Relaxed structures: BaPtBi3

In BaPtBi3, one Ba atom in 6 was replaced by K, Cs or La. All runs used one cell of 30 atoms, in which the atoms and the lattice relaxed.

BaPtBi3 (P1), relaxed in r2SCAN:
30
Lattice="0.009 -6.6249 -6.6338 -7.1388 6.6372 -0.0024 7.1309 6.6311 -6.6494" pbc="T T T"
Pt 0.008 4.003 -11.522
Bi -1.71 2.166 -10.196
Bi 1.722 2.156 -10.206
Bi 5.423 2.16 -10.199
Ba 3.563 5.571 -9.953
Ba 3.569 -1.06 -9.947
Bi 0.002 -0.746 -9.554
Bi -0.003 5.885 -9.56
Pt -3.565 2.647 -8.196
Pt 3.569 2.641 -8.199
Bi -1.845 -2.144 -6.873
Bi 1.856 -2.145 -6.88
Bi -1.851 4.487 -6.879
Bi 1.85 4.486 -6.886
Bi 5.283 4.481 -6.882
Bi 1.845 11.117 -6.892
Ba 0.006 -5.561 -6.622
Ba 0 1.07 -6.628
Ba -0.005 7.701 -6.634
Bi -3.566 0.768 -6.23
Bi 3.568 0.762 -6.233
Bi 3.562 7.393 -6.239
Pt 0.01 -2.634 -4.876
Pt 0.005 3.997 -4.882
Bi 1.718 2.15 -3.566
Bi -5.415 2.156 -3.563
Bi -1.714 2.159 -3.556
Ba -3.573 5.571 -3.31
Bi -0.001 -0.752 -2.914
Pt -3.568 2.641 -1.556

BaPtBi3 (P1), relaxed in PBEsol:
30
Lattice="0.0085 -6.505 -6.588 -7.0723 6.5157 -0.0015 7.0662 6.5107 -6.6026" pbc="T T T"
Pt 0.009 3.954 -11.441
Bi 1.714 2.115 -10.152
Bi -1.702 2.124 -10.142
Bi 5.366 2.118 -10.146
Ba 3.536 -1.036 -9.862
Ba 3.531 5.474 -9.868
Bi 0.002 -0.716 -9.466
Bi -0.003 5.794 -9.471
Pt -3.531 2.573 -8.138
Pt 3.536 2.567 -8.141
Bi 1.831 -2.105 -6.85
Bi 1.826 4.406 -6.856
Bi 5.242 4.402 -6.853
Bi 1.822 10.916 -6.861
Bi -1.821 -2.103 -6.843
Bi -1.826 4.408 -6.849
Ba 0.006 -5.465 -6.56
Ba 0.001 1.045 -6.565
Ba -0.003 7.556 -6.571
Bi -3.531 0.733 -6.166
Bi 3.536 0.728 -6.17
Bi 3.531 7.238 -6.175
Pt 0.01 -2.561 -4.843
Pt 0.005 3.949 -4.848
Bi -5.357 2.115 -3.554
Bi 1.71 2.109 -3.558
Bi -1.705 2.118 -3.549
Ba -3.54 5.474 -3.27
Bi -0.001 -0.722 -2.873
Pt -3.535 2.567 -1.544

BaPtBi3 (P1), relaxed in HSE06:
30
Lattice="0.011 -6.5725 -6.6183 -7.1117 6.5873 -0.0029 7.103 6.5809 -6.6382" pbc="T T T"
Pt 0.011 3.986 -11.503
Bi 1.72 2.148 -10.199
Bi -1.706 2.16 -10.187
Bi 5.4 2.153 -10.192
Ba 3.557 -1.032 -9.91
Ba 3.55 5.548 -9.918
Bi 0.005 -0.731 -9.522
Bi -0.002 5.849 -9.529
Pt -3.549 2.618 -8.184
Pt 3.556 2.611 -8.188
Bi -1.835 -2.133 -6.868
Bi 1.847 -2.136 -6.878
Bi -1.841 4.447 -6.875
Bi 1.84 4.445 -6.885
Bi 5.264 4.44 -6.88
Bi 1.834 11.025 -6.893
Ba 0.006 -5.538 -6.588
Ba -0.001 1.043 -6.595
Ba -0.007 7.623 -6.603
Bi -3.552 0.759 -6.205
Bi 3.553 0.752 -6.209
Bi 3.547 7.333 -6.217
Pt 0.013 -2.602 -4.869
Pt 0.006 3.979 -4.877
Bi -5.389 2.148 -3.568
Bi 1.716 2.141 -3.573
Bi -1.71 2.152 -3.561
Ba -3.559 5.548 -3.287
Bi 0 -0.738 -2.896
Pt -3.553 2.611 -1.558

BaPtBi3 (P1), relaxed in HSEsol:
30
Lattice="0.0106 -6.4781 -6.5525 -7.0482 6.4935 -0.004 7.0402 6.4888 -6.5744" pbc="T T T"
Pt 0.01 3.947 -11.392
Bi -1.692 2.136 -10.096
Bi 1.706 2.125 -10.107
Bi 5.35 2.13 -10.101
Ba 3.525 -1.001 -9.799
Ba 3.519 5.486 -9.807
Bi 0.004 -0.697 -9.429
Bi -0.002 5.789 -9.437
Pt -3.517 2.566 -8.104
Pt 3.525 2.56 -8.109
Bi -1.818 -2.107 -6.807
Bi 1.83 -2.11 -6.817
Bi -1.824 4.38 -6.816
Bi 1.824 4.377 -6.826
Bi 5.218 4.373 -6.82
Bi 1.817 10.864 -6.834
Ba 0.006 -5.474 -6.508
Ba -0.001 1.013 -6.517
Ba -0.007 7.5 -6.525
Bi 3.516 7.209 -6.157
Bi -3.52 0.729 -6.143
Bi 3.522 0.722 -6.148
Pt 0.012 -2.549 -4.822
Pt 0.006 3.938 -4.831
Bi -5.34 2.123 -3.541
Bi -1.696 2.128 -3.535
Bi 1.702 2.117 -3.546
Ba -3.527 5.484 -3.242
Bi 0 -0.706 -2.867
Pt -3.521 2.558 -1.543

K substituting for Ba in BaPtBi3 (P1), 1 in 6, relaxed in r2SCAN:
30
Lattice="0.0052 -6.6052 -6.6007 -7.138 6.6181 -0.0073 7.1329 6.6198 -6.6206" pbc="T T T"
Pt 0.004 3.935 -11.475
Bi -1.7 2.121 -10.156
Bi 1.742 2.121 -10.167
Bi 5.427 2.166 -10.192
Ba 3.572 -1.065 -9.901
Ba 3.564 5.559 -9.911
Bi 0.002 -0.762 -9.49
Bi -0.001 5.828 -9.527
Pt -3.524 2.651 -8.161
Pt 3.592 2.66 -8.171
Bi 1.831 4.474 -6.851
Bi 5.299 4.522 -6.855
Bi 1.81 11.144 -6.874
Bi -1.866 -2.141 -6.823
Bi 1.868 -2.145 -6.822
Bi -1.815 4.473 -6.845
Ba 0.007 7.711 -6.661
K 0.003 -5.439 -6.627
Ba -0.001 1.041 -6.568
Bi -3.589 0.753 -6.21
Bi 3.573 0.775 -6.209
Bi 3.589 7.392 -6.216
Pt 0.003 -2.546 -4.825
Pt 0.006 3.938 -4.826
Bi -5.448 2.154 -3.593
Bi -1.763 2.132 -3.547
Bi 1.751 2.124 -3.545
Ba -3.576 5.541 -3.306
Bi -0.007 -0.731 -2.814
Pt -3.637 2.648 -1.563

K substituting for Ba in BaPtBi3 (P1), 1 in 6, relaxed in PBEsol:
30
Lattice="0.0072 -6.493 -6.5624 -7.0675 6.5035 -0.0029 7.0651 6.5038 -6.5808" pbc="T T T"
Pt 0.011 3.885 -11.399
Bi -1.687 2.079 -10.105
Bi 1.734 2.076 -10.115
Bi 5.371 2.119 -10.146
Ba 3.538 -1.046 -9.829
Ba 3.534 5.457 -9.842
Bi 0.003 5.752 -9.453
Bi 0.005 -0.736 -9.408
Pt -3.49 2.584 -8.109
Pt 3.563 2.583 -8.119
Bi -1.842 -2.105 -6.795
Bi 1.846 -2.108 -6.795
Bi -1.789 4.404 -6.822
Bi 1.817 4.397 -6.828
Bi 5.252 4.441 -6.825
Bi 1.792 10.946 -6.842
K 0.002 -5.348 -6.579
Ba 0.008 7.57 -6.597
Ba -0.001 1.019 -6.512
Bi -3.552 0.724 -6.154
Bi 3.54 0.729 -6.158
Bi 3.551 7.234 -6.166
Pt 0.004 -2.48 -4.792
Pt 0.011 3.904 -4.802
Bi -5.383 2.11 -3.583
Bi -1.748 2.098 -3.544
Bi 1.739 2.088 -3.543
Ba -3.543 5.448 -3.266
Bi -0.008 -0.688 -2.79
Pt -3.594 2.579 -1.55

K substituting for Ba in BaPtBi3 (P1), 1 in 6, relaxed in HSE06:
30
Lattice="0.0097 -6.5535 -6.5945 -7.1192 6.5691 -0.0051 7.1038 6.5575 -6.6088" pbc="T T T"
Pt 0.002 3.912 -11.467
Bi 1.738 2.108 -10.172
Bi 5.406 2.149 -10.181
Bi -1.699 2.115 -10.148
Ba 3.559 -1.041 -9.865
Ba 3.547 5.527 -9.875
Bi 0.003 -0.741 -9.468
Bi -0.005 5.788 -9.506
Pt -3.517 2.613 -8.151
Pt 3.57 2.614 -8.162
Bi 1.817 4.427 -6.856
Bi 5.279 4.466 -6.86
Bi 1.79 11.039 -6.879
Bi -1.862 -2.132 -6.82
Bi 1.864 -2.139 -6.823
Bi -1.81 4.425 -6.846
K 0.004 -5.411 -6.608
Ba -0.001 7.62 -6.626
Ba -0.001 1.013 -6.54
Bi -3.58 0.73 -6.191
Bi 3.561 0.748 -6.188
Bi 3.569 7.305 -6.196
Pt 0.007 -2.517 -4.827
Pt 0.006 3.927 -4.824
Bi -5.426 2.147 -3.596
Bi -1.758 2.127 -3.555
Bi 1.746 2.116 -3.554
Ba -3.567 5.517 -3.277
Bi -0.006 -0.716 -2.808
Pt -3.622 2.613 -1.562

K substituting for Ba in BaPtBi3 (P1), 1 in 6, relaxed in HSEsol:
30
Lattice="0.0086 -6.4576 -6.5263 -7.051 6.4754 -0.0086 7.0377 6.4697 -6.5476" pbc="T T T"
Pt 0.001 3.877 -11.357
Bi -1.683 2.094 -10.056
Bi 1.72 2.089 -10.077
Bi 5.354 2.121 -10.087
Ba 3.526 -1.007 -9.758
Ba 3.517 5.465 -9.773
Bi 0.004 -0.709 -9.372
Bi -0.003 5.734 -9.416
Pt -3.485 2.569 -8.074
Pt 3.535 2.569 -8.083
Bi -1.842 -2.105 -6.759
Bi 1.842 -2.11 -6.762
Bi -1.794 4.368 -6.789
Bi 1.803 4.366 -6.799
Bi 5.229 4.405 -6.801
Bi 1.774 10.886 -6.824
Ba 0.001 7.502 -6.55
K 0.003 -5.352 -6.523
Ba -0.003 0.99 -6.466
Bi -3.547 0.711 -6.129
Bi 3.528 0.723 -6.128
Bi 3.538 7.191 -6.138
Pt 0.004 -2.477 -4.778
Pt 0.006 3.889 -4.783
Bi -5.37 2.116 -3.569
Bi -1.736 2.104 -3.523
Bi 1.727 2.093 -3.525
Ba -3.533 5.455 -3.236
Bi -0.006 -0.685 -2.783
Pt -3.584 2.566 -1.548

Cs substituting for Ba in BaPtBi3 (P1), 1 in 6, relaxed in r2SCAN:
30
Lattice="0.0092 -6.7001 -6.6576 -7.1689 6.6707 0.0389 7.1536 6.6148 -6.5829" pbc="T T T"
Pt 0 3.847 -11.473
Bi -1.715 2.051 -10.166
Bi 1.764 2.054 -10.185
Bi 5.444 2.172 -10.136
Ba 3.604 -1.147 -9.921
Ba 3.554 5.554 -9.861
Bi 0.015 -0.851 -9.52
Bi -0.003 5.718 -9.486
Pt -3.522 2.616 -8.159
Pt 3.583 2.629 -8.151
Bi 1.914 -2.187 -6.853
Bi -1.885 -2.157 -6.85
Bi -1.816 4.436 -6.828
Bi 1.818 4.46 -6.829
Bi 5.3 4.46 -6.835
Bi 1.816 11.138 -6.811
Cs -0.002 -5.573 -6.667
Ba 0.031 1.024 -6.598
Ba -0.039 7.714 -6.644
Bi -3.528 0.711 -6.204
Bi 3.576 0.731 -6.203
Bi 3.512 7.402 -6.153
Pt 0.015 -2.552 -4.882
Pt 0.002 3.92 -4.791
Bi -1.804 2.133 -3.567
Bi 1.791 2.122 -3.559
Bi -5.496 2.209 -3.516
Ba -3.585 5.567 -3.264
Bi -0.01 -0.791 -2.879
Pt -3.651 2.675 -1.533

Cs substituting for Ba in BaPtBi3 (P1), 1 in 6, relaxed in PBEsol:
30
Lattice="0.0078 -6.5642 -6.6174 -7.0931 6.5358 0.0368 7.0852 6.4908 -6.5519" pbc="T T T"
Pt 0.006 3.817 -11.403
Bi -1.701 2.025 -10.117
Bi 1.745 2.023 -10.135
Bi 5.38 2.107 -10.11
Ba 3.556 -1.109 -9.85
Ba 3.525 5.443 -9.805
Bi 0.01 -0.807 -9.44
Bi -0.005 5.684 -9.436
Pt -3.499 2.546 -8.114
Pt 3.549 2.55 -8.11
Bi -1.861 -2.125 -6.824
Bi 1.882 -2.143 -6.824
Bi -1.8 4.37 -6.808
Bi 1.814 4.381 -6.808
Bi 5.249 4.382 -6.81
Bi 1.802 10.923 -6.792
Cs 0 -5.472 -6.621
Ba -0.02 7.557 -6.574
Ba 0.027 1.004 -6.545
Bi -3.505 0.685 -6.152
Bi 3.548 0.686 -6.159
Bi 3.502 7.224 -6.12
Pt 0.009 -2.506 -4.848
Pt 0.007 3.894 -4.782
Bi -1.766 2.094 -3.555
Bi 1.762 2.084 -3.552
Bi -5.404 2.142 -3.534
Ba -3.55 5.468 -3.226
Bi -0.012 -0.747 -2.857
Pt -3.596 2.593 -1.529

Cs substituting for Ba in BaPtBi3 (P1), 1 in 6, relaxed in HSE06:
30
Lattice="0.0129 -6.6406 -6.6484 -7.1475 6.6145 0.0398 7.1259 6.5512 -6.5729" pbc="T T T"
Pt 0.001 3.819 -11.468
Bi -1.716 2.05 -10.16
Bi 1.764 2.041 -10.192
Bi 5.43 2.161 -10.122
Ba 3.59 -1.113 -9.878
Ba 3.536 5.526 -9.822
Bi 0.015 -0.825 -9.494
Bi -0.008 5.672 -9.467
Pt -3.513 2.575 -8.146
Pt 3.563 2.582 -8.142
Bi 1.906 -2.175 -6.856
Bi -1.879 -2.143 -6.847
Bi -1.809 4.388 -6.828
Bi 1.811 4.413 -6.828
Bi 5.285 4.404 -6.846
Bi 1.795 11.027 -6.824
Cs 0 -5.54 -6.643
Ba 0.029 0.999 -6.569
Ba -0.038 7.618 -6.614
Bi -3.527 0.685 -6.183
Bi 3.566 0.7 -6.184
Bi 3.506 7.311 -6.136
Pt 0.018 -2.52 -4.888
Pt 0.003 3.91 -4.79
Bi -1.794 2.124 -3.573
Bi 1.781 2.112 -3.561
Bi -5.472 2.207 -3.52
Ba -3.575 5.546 -3.231
Bi -0.013 -0.782 -2.866
Pt -3.634 2.637 -1.533

Cs substituting for Ba in BaPtBi3 (P1), 1 in 6, relaxed in HSEsol:
30
Lattice="0.0105 -6.5368 -6.5859 -7.0739 6.5118 0.0362 7.0538 6.4541 -6.514" pbc="T T T"
Pt 0.001 3.789 -11.359
Bi -1.698 2.028 -10.07
Bi 1.74 2.021 -10.1
Bi 5.37 2.114 -10.042
Ba 3.547 -1.079 -9.776
Ba 3.503 5.45 -9.727
Bi 0.011 -0.79 -9.404
Bi -0.01 5.636 -9.389
Pt -3.487 2.525 -8.073
Pt 3.525 2.53 -8.068
Bi -1.859 -2.122 -6.792
Bi 1.88 -2.148 -6.794
Bi -1.8 4.328 -6.773
Bi 1.797 4.347 -6.774
Bi 5.228 4.342 -6.785
Bi 1.778 10.864 -6.771
Cs 0 -5.465 -6.573
Ba 0.025 0.975 -6.5
Ba -0.031 7.491 -6.532
Bi -3.499 0.656 -6.13
Bi 3.531 0.666 -6.13
Bi 3.483 7.177 -6.087
Pt 0.011 -2.487 -4.837
Pt 0.001 3.874 -4.755
Bi -1.765 2.097 -3.538
Bi 1.753 2.086 -3.532
Bi -5.402 2.16 -3.507
Ba -3.539 5.476 -3.192
Bi -0.013 -0.746 -2.845
Pt -3.591 2.584 -1.521

La substituting for Ba in BaPtBi3 (P1), 1 in 6, relaxed in r2SCAN:
30
Lattice="0.0392 -6.5771 -6.5352 -7.1021 6.6685 -0.0491 7.1138 6.7292 -6.7286" pbc="T T T"
Pt 0.062 4.122 -11.486
Bi 5.452 2.186 -10.236
Bi -1.679 2.294 -10.165
Bi 1.742 2.283 -10.133
Ba 3.657 5.676 -10.042
Ba 3.602 -0.972 -9.935
Bi 0.083 6.06 -9.6
Bi 0.066 -0.608 -9.488
Pt -3.513 2.809 -8.159
Pt 3.658 2.759 -8.209
Bi 1.825 11.227 -6.992
Bi 1.826 -2.05 -6.864
Bi -1.815 4.646 -6.883
Bi 1.887 4.562 -6.948
Bi 5.355 4.616 -6.932
Bi -1.814 -2.073 -6.812
La -0.086 -5.373 -6.684
Ba -0.163 1.187 -6.579
Ba 0.023 7.78 -6.643
Bi 3.62 7.492 -6.334
Bi -3.797 0.876 -6.249
Bi 3.526 0.881 -6.233
Pt 0.028 -2.766 -4.871
Pt 0.062 4.114 -4.926
Bi -5.333 2.118 -3.591
Bi 1.694 2.21 -3.553
Bi -1.535 2.238 -3.399
Ba -3.514 5.576 -3.398
Bi 0.073 -0.787 -2.869
Pt -3.524 2.657 -1.549

La substituting for Ba in BaPtBi3 (P1), 1 in 6, relaxed in PBEsol:
30
Lattice="0.0282 -6.4004 -6.5137 -7.0386 6.4753 -0.0462 7.0853 6.5687 -6.715" pbc="T T T"
Pt 0.09 4.144 -11.502
Bi 5.412 2.199 -10.21
Bi -1.642 2.273 -10.191
Bi 1.726 2.257 -10.152
Ba 3.592 5.546 -9.993
Ba 3.554 -0.906 -9.881
Bi 0.042 -0.564 -9.468
Bi 0.062 5.933 -9.52
Pt 3.604 2.635 -8.195
Pt -3.448 2.657 -8.166
Bi 1.868 10.942 -7.013
Bi 1.808 -2.053 -6.866
Bi 1.876 4.441 -6.923
Bi -1.778 4.493 -6.895
Bi 5.295 4.501 -6.945
Bi -1.761 -2.038 -6.824
Ba -0.051 1.105 -6.564
Ba 0.049 7.584 -6.604
La -0.033 -5.416 -6.406
Bi 3.613 7.294 -6.29
Bi -3.627 0.827 -6.193
Bi 3.53 0.823 -6.194
Pt 0.053 3.999 -4.911
Pt 0.036 -2.599 -4.823
Bi -5.307 2.089 -3.554
Bi 1.703 2.141 -3.577
Bi -1.638 2.154 -3.56
Ba -3.499 5.463 -3.349
Bi 0.029 -0.647 -2.84
Pt -3.457 2.538 -1.563

La substituting for Ba in BaPtBi3 (P1), 1 in 6, relaxed in HSE06:
30
Lattice="0.033 -6.4955 -6.5294 -7.0661 6.5788 -0.0485 7.1118 6.6742 -6.7445" pbc="T T T"
Pt 0.077 4.152 -11.515
Bi 5.445 2.212 -10.268
Bi -1.649 2.299 -10.19
Bi 1.73 2.303 -10.143
Ba 3.656 5.654 -10.029
Ba 3.593 -0.913 -9.916
Bi 0.097 6.05 -9.603
Bi 0.066 -0.571 -9.495
Pt -3.471 2.747 -8.172
Pt 3.66 2.708 -8.228
Bi 1.891 4.497 -6.97
Bi 5.336 4.572 -6.96
Bi 1.861 11.1 -7.016
Bi 1.819 -2.052 -6.888
Bi -1.788 4.584 -6.91
Bi -1.775 -2.075 -6.845
La -0.087 -5.406 -6.576
Ba -0.128 1.136 -6.561
Ba 0.036 7.683 -6.628
Bi 3.611 7.404 -6.327
Bi -3.738 0.848 -6.232
Bi 3.527 0.864 -6.227
Pt 0.037 -2.694 -4.862
Pt 0.07 4.081 -4.943
Bi -5.306 2.107 -3.591
Bi 1.692 2.201 -3.561
Bi -1.538 2.225 -3.438
Ba -3.497 5.544 -3.374
Bi 0.066 -0.723 -2.866
Pt -3.485 2.586 -1.553

La substituting for Ba in BaPtBi3 (P1), 1 in 6, relaxed in HSEsol:
30
Lattice="0.0318 -6.3783 -6.4747 -7.0084 6.4625 -0.0515 7.0594 6.5659 -6.6989" pbc="T T T"
Pt 0.093 4.178 -11.467
Bi 5.389 2.224 -10.177
Bi -1.621 2.306 -10.147
Bi 1.697 2.288 -10.097
Ba 3.588 5.569 -9.958
Ba 3.543 -0.861 -9.827
Bi 0.071 5.973 -9.503
Bi 0.051 -0.543 -9.433
Pt 3.588 2.634 -8.173
Pt -3.432 2.681 -8.145
Bi 1.889 10.905 -6.988
Bi 1.872 4.423 -6.907
Bi -1.766 4.482 -6.871
Bi 5.259 4.485 -6.921
Bi -1.74 -2.053 -6.78
Bi 1.804 -2.054 -6.827
Ba 0.048 7.553 -6.564
Ba -0.058 1.076 -6.526
La -0.042 -5.459 -6.319
Bi 3.594 7.281 -6.285
Bi -3.624 0.847 -6.181
Bi 3.514 0.829 -6.175
Pt 0.06 3.994 -4.899
Pt 0.046 -2.593 -4.781
Bi -1.625 2.167 -3.565
Bi 1.708 2.152 -3.592
Bi -5.272 2.102 -3.536
Ba -3.479 5.475 -3.328
Bi 0.038 -0.612 -2.827
Pt -3.416 2.525 -1.565
